Ba3CdV2O9 (P-3m1)

Ba3CdV2O9 was modelled from Ba3CdTa2O9 (P-3m1) by replacing Ta by V.

Method
The geometry is from PBE (GPAW, 800 eV cutoff) under symmetry constraints. Values from the machine-learned potential SevenNet-0 follow a separate relaxation.

Computing times, on virtual CPUs of a shared server
Method | k-points | One run
PBE (GPAW) | 5×5×4 | 6 min on 2 CPUs
SevenNet-0 | n/a | under 1 s on 1 CPU
One run is the wall time to compute the 15-atom cell from scratch, at fixed geometry with those k-points, plus any analysis of its bands, orbitals and charges, which differs between methods.

A machine-learned potential finds that this structure, once disturbed, distorts and gains at least 26 meV per atom.

Properties
Band gap (eV): PBE gives 1.36
Formation energy (eV/atom): PBE gives −2.401
Volume per atom (Å³): PBE gives 13.84, SevenNet-0 gives 13.99
Bulk modulus (GPa): SevenNet-0 gives 114
Harmonic-mean electron mass (m_e): PBE gives 1.609
Harmonic-mean hole mass (m_e): PBE gives 1.08

In PBE the gap is indirect; the valence edge is mainly O p; the conduction edge is mainly V d. In VASP, PBE gives a harmonic-mean hole mass of 1.18 m_e. mBJ in the program VASP has no result, as it failed a test of convergence.

Stability
At 0 K, SevenNet-0 finds it unstable, with imaginary vibration at the zone centre (down to 249i cm⁻¹).

Structure
The crystal is trigonal (P-3m1). Its primitive cell in POSCAR format:
Ba3CdV2O9
1.0
2.8886 5.0032 0
-5.7772 0 0
0 0 7.1803
O Cd Ba V
9 1 3 2
Direct
0.3609 0.1805 0.6918
0.8195 0.6391 0.6918
0.1805 0.3609 0.3082
0 0.5 0
0.1805 0.8195 0.3082
0.6391 0.8195 0.3082
0.8195 0.1805 0.6918
0.5 0 0
0.5 0.5 0
0 0 0.5
0.6667 0.3333 0.3108
0 0 0
0.3333 0.6667 0.6892
0.3333 0.6667 0.1754
0.6667 0.3333 0.8246

V has 6 O at 1.80 to 2.09 Å; Cd has 6 O at 2.27 Å.